Relaxed structures: AuBr

In a sheet of AuBr, one Br atom in 18 was replaced by S, Se or I. All runs used one cell of 36 atoms, in which the atoms and the in-plane lattice relaxed.

S substituting for Br in a sheet of AuBr, 1 in 18, spin-polarized, relaxed in PBEsol:
36
Lattice="12.3184 0.0903 0 0.0903 12.3184 0 0 0 16.9816" pbc="T T F"
Br 8.264 6.213 6.445
Br 4.175 10.302 6.445
Br 4.136 2.103 6.465
Br 8.213 2.094 6.465
Br 0.065 6.174 6.465
Br 4.154 6.192 6.453
Br 8.285 10.323 6.453
Br 12.374 10.341 6.465
S 0.015 2.053 7.081
Au 3.061 1.081 8.448
Au 9.288 3.116 8.448
Au 7.251 5.164 8.436
Au 11.361 5.189 8.448
Au 5.199 7.237 8.433
Au 9.313 7.225 8.436
Au 3.126 9.29 8.436
Au 7.24 9.278 8.433
Au 1.078 11.326 8.448
Au 5.187 11.351 8.436
Au 7.185 1.074 8.458
Au 5.164 3.122 8.458
Au 3.174 5.212 8.504
Au 1.084 7.202 8.458
Au 11.355 9.313 8.458
Au 9.265 11.303 8.504
Au 11.217 1.027 8.698
Au 1.131 3.169 8.698
Br 6.124 0.048 10.437
Br 6.225 4.149 10.437
Br 10.252 4.225 10.444
Br 2.111 8.263 10.437
Br 6.219 8.257 10.435
Br 10.328 8.252 10.437
Br 2.187 12.29 10.444
Br 2.267 4.305 10.612
Br 10.172 12.21 10.612

Se substituting for Br in a sheet of AuBr, 1 in 18, spin-polarized, relaxed in PBEsol:
36
Lattice="12.3311 0.112 0 0.112 12.3311 0 0 0 16.9816" pbc="T T F"
Br 8.285 6.232 6.44
Br 4.196 10.321 6.44
Br 4.156 2.122 6.452
Br 8.213 2.1 6.452
Br 0.086 6.192 6.452
Br 4.172 6.209 6.468
Br 8.308 10.345 6.468
Br 12.395 10.361 6.452
Se 0.019 2.055 7.03
Au 3.06 1.092 8.422
Au 9.308 3.13 8.422
Au 7.274 5.179 8.43
Au 11.387 5.208 8.422
Au 9.337 7.243 8.43
Au 5.225 7.261 8.443
Au 3.143 9.311 8.43
Au 7.255 9.292 8.443
Au 1.094 11.345 8.422
Au 5.206 11.374 8.43
Au 7.194 1.084 8.452
Au 5.174 3.138 8.452
Au 3.207 5.244 8.537
Au 1.101 7.211 8.452
Au 11.379 9.343 8.452
Au 9.273 11.31 8.537
Au 11.19 1.007 8.753
Au 1.179 3.215 8.753
Br 6.12 0.066 10.428
Br 6.248 4.157 10.428
Br 10.276 4.24 10.418
Br 2.12 8.285 10.428
Br 10.36 8.269 10.428
Br 2.204 12.313 10.418
Br 6.24 8.277 10.453
Br 2.315 4.352 10.664
Br 10.165 12.202 10.664

I substituting for Br in a sheet of AuBr, 1 in 18, relaxed in PBEsol:
36
Lattice="12.3687 -0.1527 0 -0.1527 12.3687 0 0 0 16.9816" pbc="T T F"
I -0.025 2.061 6.28
Br 4.135 2.005 6.488
Br 8.183 1.965 6.488
Br 4.047 6.134 6.508
Br 8.167 6.085 6.505
Br 12.287 6.069 6.488
Br 8.118 10.205 6.508
Br -0.122 10.269 6.488
Br 3.998 10.254 6.505
Au 11.321 0.887 8.445
Au 0.996 3.083 8.445
Au 7.202 0.937 8.505
Au 3.083 0.995 8.481
Au 5.116 3.033 8.505
Au 9.235 2.975 8.481
Au 11.277 5.017 8.481
Au 3.024 5.11 8.505
Au 7.15 5.068 8.509
Au 9.184 7.102 8.509
Au 0.946 7.203 8.505
Au 5.063 7.15 8.512
Au 11.219 9.136 8.505
Au 2.981 9.237 8.509
Au 7.102 9.189 8.512
Au 9.142 11.228 8.505
Au 0.888 11.322 8.481
Au 5.015 11.271 8.509
Br 10.323 -0.112 10.495
Br 2.05 -0.014 10.48
Br 10.268 3.984 10.48
Br 1.995 4.082 10.495
Br 6.127 4.051 10.511
Br 10.201 8.125 10.511
Br 1.964 8.214 10.511
Br 6.083 8.169 10.514
Br 6.038 12.288 10.511
